ZrCu2Sn (P63/mmc)

The starting structure is a calculated one from the Alexandria database (agm002334619).

We optimised the atoms and lattice with plane-wave r2SCAN in our DFT code, keeping the symmetry. For comparison we relaxed it with PBEsol (our DFT code) and the machine-learned potential MACE-MPA-0.

Computing times, on virtual CPUs of a shared AMD EPYC server
Method | k-points | One run
r2SCAN (our DFT code) | 10×10×4 | 47 s on 1 CPU
PBEsol (our DFT code) | 10×10×4 | 30 s on 1 CPU
MS0 (VASP) | 10×10×4 | not given
r2SCAN+SOC (our DFT code) | 10×10×4 | 1.9 min on 8 CPUs
HSE06 (our DFT code) | 8×8×3 | 51 s on 4 CPUs
MACE-MPA-0 | n/a | under 1 s on 1 CPU
One run is the wall time to compute the 8-atom cell from scratch, at fixed geometry with those k-points, plus any analysis of its bands, orbitals and charges, which differs between methods.

The resistivity is only the part that phonons cause in a perfect, ordered crystal, by the Boltzmann equation with harmonic phonons and no thermal expansion. In tests, half of 74 compounds measured 1.1 to 2 times r2SCAN's value, or 1.2 to 2.1 times PBEsol's, in part from their defects. A quarter measured more, carbides often several times as much, and a few about a third less than was computed. The mean over directions is the inverse of the mean conductivity, and is near a polycrystal's value. The density of states is a broadened average over interpolated bands, and can be 20% or more from the value at the Fermi level itself.

Property | r2SCAN | PBEsol | MACE-MPA-0
Formation energy (eV/atom) | −0.313 | −0.335 | −0.259
Volume per atom (Å³) | 16.84 | 16.47 | 17.05
Resistivity from phonons at 300 K (mean over directions), in μΩ cm | 26.2 | 31.3 | n/a
Bulk modulus (GPa) | n/a | 132 | 128
Density of states at E_F (states/eV per atom) | 0.20 | 0.26 | n/a
Shear modulus (GPa) | n/a | 53 | 38

It has no band gap in r2SCAN. It has none in HSE06 either.

At 0 K, r2SCAN finds no imaginary vibration in a supercell of 256 atoms.

The crystal is hexagonal (P63/mmc). Its primitive cell in POSCAR format:
ZrCu2Sn
1.0
4.2936 0 0
-2.1468 3.7183 0
0 0 8.4378
Cu Zr Sn
4 2 2
Direct
0.3333 0.6667 0.6029
0.6667 0.3333 0.3971
0.6667 0.3333 0.1029
0.3333 0.6667 0.8971
0.3333 0.6667 0.25
0.6667 0.3333 0.75
0 0 0
0 0 0.5